Relaxed structures: BaCuHfO4

In BaCuHfO4, every Ba atom was replaced by Sr or Pb. Each began in the structure of BaCuHfO4, and the atoms and the lattice relaxed within its symmetry.

PbCuHfO4 (I4mm), held on the lattice of BaCuHfO4, relaxed in PBEsol (VASP):
{"group": "I4mm", "cell": {"a": 3.776, "c": 12.905}, "sites": [["Cu", "2a", 0, 0, 0.0127], ["Hf", "2a", 0, 0, 0.6402], ["O", "4b", 0, 0.5, 0.0336], ["O", "4b", 0, 0.5, 0.2241], ["Pb", "2a", 0, 0, 0.3317]]}
